Relaxed structures: Zn2GeO4

In Zn2GeO4, a fraction x of the Ge atoms was replaced by Sn. Every composition used one cell of 28 atoms with 4 of these sites, and the atoms and the lattice relaxed.

Zn2GeO4 (Imma), relaxed in HSE06 (our DFT code):
{"group": "Imma", "cell": {"a": 5.869, "b": 11.843, "c": 8.528}, "sites": [["Ge", "8h", 0, 0.1178, 0.6187], ["O", "4e", 0, 0.25, 0.2178], ["O", "4e", 0, 0.25, 0.7265], ["O", "8h", 0, 0.0024, 0.7482], ["O", "16j", 0.2479, 0.1231, 0.5037], ["Zn", "4a", 0, 0, 0], ["Zn", "4e", 0, 0.25, 0.976], ["Zn", "8g", 0.25, 0.1295, 0.25]]}

Zn2GeO4 (Imma), relaxed in N12 (VASP):
{"group": "Imma", "cell": {"a": 5.847, "b": 11.803, "c": 8.465}, "sites": [["Ge", "8h", 0, 0.1175, 0.6185], ["O", "4e", 0, 0.25, 0.2175], ["O", "4e", 0, 0.25, 0.7272], ["O", "8h", 0, 0.0018, 0.7485], ["O", "16j", 0.2487, 0.1232, 0.5033], ["Zn", "4a", 0, 0, 0], ["Zn", "4e", 0, 0.25, 0.975], ["Zn", "8g", 0.25, 0.1297, 0.25]]}

Zn2GeO4 (Imma), relaxed in r2SCAN+D3(BJ) (our DFT code):
{"group": "Imma", "cell": {"a": 5.848, "b": 11.799, "c": 8.461}, "sites": [["Ge", "8h", 0, 0.1177, 0.6191], ["O", "4e", 0, 0.25, 0.2194], ["O", "4e", 0, 0.25, 0.7289], ["O", "8h", 0, 0.0016, 0.7492], ["O", "16j", 0.2488, 0.1233, 0.5031], ["Zn", "4a", 0, 0, 0], ["Zn", "4e", 0, 0.25, 0.9763], ["Zn", "8g", 0.25, 0.1296, 0.25]]}

Zn2GeO4 (Imma), relaxed in LDA (CP2K):
{"group": "Imma", "cell": {"a": 5.808, "b": 11.713, "c": 8.405}, "sites": [["Ge", "8h", 0, 0.1176, 0.6185], ["O", "4e", 0, 0.25, 0.217], ["O", "4e", 0, 0.25, 0.7284], ["O", "8h", 0, 0.002, 0.7492], ["O", "16j", 0.2485, 0.1234, 0.5027], ["Zn", "4a", 0, 0, 0], ["Zn", "4e", 0, 0.25, 0.9743], ["Zn", "8g", 0.25, 0.1293, 0.25]]}

Zn8SnGe3O16 (Cm), relaxed in PBEsol (our DFT code):
{"group": "Cm", "cell": {"a": 14.692, "b": 5.919, "c": 8.54, "beta": 125.37}, "sites": [["Ge", "2a", 0.1176, 0.5, 0.2348], ["Ge", "2a", 0.3814, 0.5, 0.5015], ["Ge", "2a", 0.385, 0, 0.7647], ["O", "2a", 0.003, 0.5, 0.7586], ["O", "2a", 0.0034, 0.5, 0.2535], ["O", "2a", 0.249, 0.5, 0.4771], ["O", "2a", 0.2502, 0.5, 0.9747], ["O", "2a", 0.2506, 0, 0.0336], ["O", "2a", 0.2599, 0, 0.5199], ["O", "2a", 0.4865, 0.5, 0.2202], ["O", "2a", 0.498, 0.5, 0.7467], ["O", "4b", 0.1238, 0.2482, 0.1283], ["O", "4b", 0.1244, 0.2673, 0.6334], ["O", "4b", 0.3749, 0.2479, 0.8699], ["O", "4b", 0.3797, 0.2532, 0.3814], ["Sn", "2a", 0.1135, 0, 0.4902], ["Zn", "2a", 0.2507, 0.5, 0.7316], ["Zn", "2a", 0.2526, 0, 0.2732], ["Zn", "2a", 0.4974, 0.5, 0.9907], ["Zn", "2a", 0.4988, 0, 0.5047], ["Zn", "4b", 0.1305, 0.2526, 0.8843], ["Zn", "4b", 0.3679, 0.2478, 0.1149]]}

Zn8SnGe3O16 (Cm), relaxed in r2SCAN (our DFT code):
{"group": "Cm", "cell": {"a": 14.676, "b": 5.916, "c": 8.541, "beta": 125.25}, "sites": [["Ge", "2a", 0.1183, 0.5, 0.2354], ["Ge", "2a", 0.3811, 0.5, 0.5012], ["Ge", "2a", 0.3845, 0, 0.7641], ["O", "2a", 0.0019, 0.5, 0.7579], ["O", "2a", 0.0043, 0.5, 0.2532], ["O", "2a", 0.2491, 0.5, 0.4754], ["O", "2a", 0.2505, 0.5, 0.9753], ["O", "2a", 0.2505, 0, 0.0333], ["O", "2a", 0.2601, 0, 0.5214], ["O", "2a", 0.4873, 0.5, 0.2219], ["O", "2a", 0.4969, 0.5, 0.7451], ["O", "4b", 0.1238, 0.2492, 0.129], ["O", "4b", 0.1242, 0.2666, 0.6322], ["O", "4b", 0.3749, 0.2466, 0.8695], ["O", "4b", 0.3797, 0.2542, 0.3824], ["Sn", "2a", 0.114, 0, 0.4904], ["Zn", "2a", 0.2506, 0.5, 0.7316], ["Zn", "2a", 0.2526, 0, 0.2735], ["Zn", "2a", 0.4973, 0.5, 0.9909], ["Zn", "2a", 0.4989, 0, 0.5045], ["Zn", "4b", 0.1304, 0.2529, 0.8838], ["Zn", "4b", 0.3681, 0.2483, 0.1154]]}

Zn8SnGe3O16 (Cm), relaxed in r2SCAN+D3(BJ) (our DFT code):
{"group": "Cm", "cell": {"a": 14.635, "b": 5.899, "c": 8.507, "beta": 125.26}, "sites": [["Ge", "2a", 0.1182, 0.5, 0.2355], ["Ge", "2a", 0.3809, 0.5, 0.5012], ["Ge", "2a", 0.3846, 0, 0.7642], ["O", "2a", 0.002, 0.5, 0.7578], ["O", "2a", 0.0041, 0.5, 0.2535], ["O", "2a", 0.249, 0.5, 0.4763], ["O", "2a", 0.2502, 0, 0.032], ["O", "2a", 0.2503, 0.5, 0.9762], ["O", "2a", 0.2603, 0, 0.5205], ["O", "2a", 0.4872, 0.5, 0.2216], ["O", "2a", 0.4971, 0.5, 0.7451], ["O", "4b", 0.124, 0.249, 0.1292], ["O", "4b", 0.1244, 0.2665, 0.6326], ["O", "4b", 0.3749, 0.2466, 0.8697], ["O", "4b", 0.3795, 0.2541, 0.3821], ["Sn", "2a", 0.1141, 0, 0.4902], ["Zn", "2a", 0.2508, 0.5, 0.7321], ["Zn", "2a", 0.2526, 0, 0.2728], ["Zn", "2a", 0.4974, 0.5, 0.9908], ["Zn", "2a", 0.4988, 0, 0.5044], ["Zn", "4b", 0.1304, 0.2528, 0.8839], ["Zn", "4b", 0.368, 0.248, 0.1153]]}

Zn4SnGeO8 (C2/m), relaxed in PBEsol (our DFT code):
{"group": "C2/m", "cell": {"a": 14.818, "b": 5.961, "c": 8.585, "beta": 125.01}, "sites": [["Ge", "4i", 0.1143, 0.5, 0.233], ["O", "4i", 0.0016, 0.5, 0.757], ["O", "4i", 0.0125, 0, 0.776], ["O", "4i", 0.2374, 0.5, 0.4774], ["O", "4i", 0.2496, 0, 0.027], ["O", "8j", 0.1217, 0.265, 0.6302], ["O", "8j", 0.1253, 0.2499, 0.1322], ["Sn", "4i", 0.117, 0, 0.4907], ["Zn", "2a", 0, 0, 0], ["Zn", "2d", 0, 0.5, 0.5], ["Zn", "4i", 0.2477, 0.5, 0.7317], ["Zn", "8j", 0.1322, 0.2536, 0.8872]]}

Zn4SnGeO8 (C2/m), relaxed in r2SCAN (our DFT code):
{"group": "C2/m", "cell": {"a": 14.818, "b": 5.961, "c": 8.58, "beta": 124.99}, "sites": [["Ge", "4i", 0.1145, 0.5, 0.2335], ["O", "4i", 0.0008, 0.5, 0.757], ["O", "4i", 0.0116, 0, 0.7747], ["O", "4i", 0.2373, 0.5, 0.4763], ["O", "4i", 0.2497, 0, 0.0261], ["O", "8j", 0.1216, 0.264, 0.6291], ["O", "8j", 0.1252, 0.2512, 0.1332], ["Sn", "4i", 0.1174, 0, 0.4908], ["Zn", "2a", 0, 0, 0], ["Zn", "2d", 0, 0.5, 0.5], ["Zn", "4i", 0.2475, 0.5, 0.7321], ["Zn", "8j", 0.1322, 0.2534, 0.8871]]}

Zn4SnGeO8 (C2/m), relaxed in N12 (VASP):
{"group": "C2/m", "cell": {"a": 14.782, "b": 5.947, "c": 8.557, "beta": 124.99}, "sites": [["Ge", "4i", 0.1143, 0.5, 0.2335], ["O", "4i", 0.0009, 0.5, 0.7571], ["O", "4i", 0.0117, 0, 0.7744], ["O", "4i", 0.2374, 0.5, 0.4755], ["O", "4i", 0.2494, 0, 0.0272], ["O", "8j", 0.1218, 0.2646, 0.6295], ["O", "8j", 0.1249, 0.2517, 0.1332], ["Sn", "4i", 0.1171, 0, 0.4915], ["Zn", "2a", 0, 0, 0], ["Zn", "2d", 0, 0.5, 0.5], ["Zn", "4i", 0.248, 0.5, 0.7311], ["Zn", "8j", 0.1323, 0.2536, 0.8874]]}

Zn4SnGeO8 (C2/m), relaxed in r2SCAN+D3(BJ) (our DFT code):
{"group": "C2/m", "cell": {"a": 14.772, "b": 5.943, "c": 8.546, "beta": 124.96}, "sites": [["Ge", "4i", 0.1145, 0.5, 0.2335], ["O", "4i", 0.001, 0.5, 0.757], ["O", "4i", 0.0118, 0, 0.7749], ["O", "4i", 0.2371, 0.5, 0.4768], ["O", "4i", 0.2496, 0, 0.0252], ["O", "8j", 0.1217, 0.2642, 0.6294], ["O", "8j", 0.1253, 0.2509, 0.1332], ["Sn", "4i", 0.1175, 0, 0.4907], ["Zn", "2a", 0, 0, 0], ["Zn", "2d", 0, 0.5, 0.5], ["Zn", "4i", 0.2476, 0.5, 0.7325], ["Zn", "8j", 0.1322, 0.2535, 0.8872]]}

Zn4SnGeO8 (C2/m), relaxed in LDA (CP2K):
{"group": "C2/m", "cell": {"a": 14.666, "b": 5.904, "c": 8.49, "beta": 125.05}, "sites": [["Ge", "4i", 0.1143, 0.5, 0.2328], ["O", "4i", 0.0005, 0.5, 0.7562], ["O", "4i", 0.0108, 0, 0.7732], ["O", "4i", 0.2376, 0.5, 0.4764], ["O", "4i", 0.2491, 0, 0.0267], ["O", "8j", 0.1221, 0.2646, 0.6304], ["O", "8j", 0.125, 0.2516, 0.1319], ["Sn", "4i", 0.1177, 0, 0.4931], ["Zn", "2a", 0, 0, 0], ["Zn", "2d", 0, 0.5, 0.5], ["Zn", "4i", 0.2483, 0.5, 0.7312], ["Zn", "8j", 0.1318, 0.2542, 0.8871]]}

Zn8Sn3GeO16 (Cm), relaxed in PBEsol (our DFT code):
{"group": "Cm", "cell": {"a": 14.98, "b": 6.028, "c": 8.619, "beta": 125.07}, "sites": [["Ge", "2a", 0.1153, 0.5, 0.2349], ["O", "2a", 0.0101, 0, 0.7728], ["O", "2a", 0.0147, 0.5, 0.7546], ["O", "2a", 0.2391, 0.5, 0.476], ["O", "2a", 0.2485, 0, 0.0272], ["O", "2a", 0.2496, 0.5, 0.9788], ["O", "2a", 0.2538, 0, 0.5044], ["O", "2a", 0.4856, 0.5, 0.2272], ["O", "2a", 0.4993, 0, 0.2425], ["O", "4b", 0.1217, 0.2528, 0.1277], ["O", "4b", 0.1238, 0.2644, 0.6296], ["O", "4b", 0.3733, 0.2697, 0.8778], ["O", "4b", 0.3785, 0.2318, 0.371], ["Sn", "2a", 0.1153, 0, 0.4891], ["Sn", "2a", 0.3828, 0.5, 0.5046], ["Sn", "2a", 0.39, 0, 0.771], ["Zn", "2a", 0.0005, 0, 0.0041], ["Zn", "2a", 0.0026, 0.5, 0.4972], ["Zn", "2a", 0.2472, 0.5, 0.7349], ["Zn", "2a", 0.2503, 0, 0.2644], ["Zn", "4b", 0.1337, 0.2521, 0.8865], ["Zn", "4b", 0.3668, 0.25, 0.1155]]}

Zn8Sn3GeO16 (Cm), relaxed in r2SCAN (our DFT code):
{"group": "Cm", "cell": {"a": 14.982, "b": 6.031, "c": 8.617, "beta": 125.07}, "sites": [["Ge", "2a", 0.1157, 0.5, 0.2354], ["O", "2a", 0.0002, 0.5, 0.2428], ["O", "2a", 0.0091, 0, 0.7712], ["O", "2a", 0.014, 0.5, 0.7546], ["O", "2a", 0.239, 0.5, 0.4748], ["O", "2a", 0.2486, 0, 0.0269], ["O", "2a", 0.2497, 0.5, 0.9799], ["O", "2a", 0.2538, 0, 0.5054], ["O", "2a", 0.4863, 0.5, 0.2284], ["O", "4b", 0.1216, 0.2541, 0.1287], ["O", "4b", 0.1239, 0.2633, 0.6285], ["O", "4b", 0.3732, 0.2688, 0.8768], ["O", "4b", 0.3785, 0.2329, 0.3719], ["Sn", "2a", 0.1156, 0, 0.4889], ["Sn", "2a", 0.3822, 0.5, 0.5042], ["Sn", "2a", 0.3897, 0, 0.7705], ["Zn", "2a", 0.0004, 0, 0.004], ["Zn", "2a", 0.0027, 0.5, 0.4973], ["Zn", "2a", 0.2471, 0.5, 0.7357], ["Zn", "2a", 0.2505, 0, 0.2642], ["Zn", "4b", 0.1338, 0.2521, 0.8864], ["Zn", "4b", 0.3668, 0.2503, 0.1155]]}

Zn8Sn3GeO16 (Cm), relaxed in r2SCAN+D3(BJ) (our DFT code):
{"group": "Cm", "cell": {"a": 14.935, "b": 6.014, "c": 8.583, "beta": 125.02}, "sites": [["Ge", "2a", 0.1155, 0.5, 0.2352], ["O", "2a", 0.0095, 0, 0.7718], ["O", "2a", 0.0144, 0.5, 0.7547], ["O", "2a", 0.2387, 0.5, 0.4752], ["O", "2a", 0.2486, 0, 0.026], ["O", "2a", 0.2498, 0.5, 0.981], ["O", "2a", 0.2539, 0, 0.5052], ["O", "2a", 0.486, 0.5, 0.2281], ["O", "2a", 0.4998, 0, 0.2424], ["O", "4b", 0.1217, 0.2538, 0.1287], ["O", "4b", 0.1239, 0.2636, 0.6288], ["O", "4b", 0.3733, 0.2693, 0.8768], ["O", "4b", 0.3783, 0.2326, 0.3717], ["Sn", "2a", 0.1156, 0, 0.4889], ["Sn", "2a", 0.3822, 0.5, 0.5045], ["Sn", "2a", 0.3899, 0, 0.7705], ["Zn", "2a", 0.0006, 0, 0.0043], ["Zn", "2a", 0.0025, 0.5, 0.497], ["Zn", "2a", 0.2471, 0.5, 0.7357], ["Zn", "2a", 0.2502, 0, 0.2637], ["Zn", "4b", 0.1339, 0.252, 0.8866], ["Zn", "4b", 0.3667, 0.2499, 0.1154]]}

Zn2SnO4 (Imma), relaxed in HSE06 (our DFT code):
{"group": "Imma", "cell": {"a": 6.091, "b": 12.408, "c": 8.679}, "sites": [["O", "4e", 0, 0.25, 0.2272], ["O", "4e", 0, 0.25, 0.7445], ["O", "8h", 0, 0.0118, 0.2442], ["O", "16j", 0.2349, 0.1233, 0.0025], ["Sn", "8h", 0, 0.1142, 0.6222], ["Zn", "4a", 0, 0, 0], ["Zn", "4e", 0, 0.25, 0.9902], ["Zn", "8g", 0.25, 0.1342, 0.25]]}

Zn2SnO4 (Imma), relaxed in N12 (VASP):
{"group": "Imma", "cell": {"a": 6.073, "b": 12.37, "c": 8.63}, "sites": [["O", "4e", 0, 0.25, 0.2271], ["O", "4e", 0, 0.25, 0.7462], ["O", "8h", 0, 0.0131, 0.2433], ["O", "16j", 0.2332, 0.1235, 0.0034], ["Sn", "8h", 0, 0.1137, 0.622], ["Zn", "4a", 0, 0, 0], ["Zn", "4e", 0, 0.25, 0.9889], ["Zn", "8g", 0.25, 0.1345, 0.25]]}

Zn2SnO4 (Imma), relaxed in r2SCAN+D3(BJ) (our DFT code):
{"group": "Imma", "cell": {"a": 6.074, "b": 12.368, "c": 8.606}, "sites": [["O", "4e", 0, 0.25, 0.2296], ["O", "4e", 0, 0.25, 0.7475], ["O", "8h", 0, 0.0132, 0.2435], ["O", "16j", 0.2329, 0.1237, 0.0032], ["Sn", "8h", 0, 0.1141, 0.6224], ["Zn", "4a", 0, 0, 0], ["Zn", "4e", 0, 0.25, 0.9906], ["Zn", "8g", 0.25, 0.1344, 0.25]]}
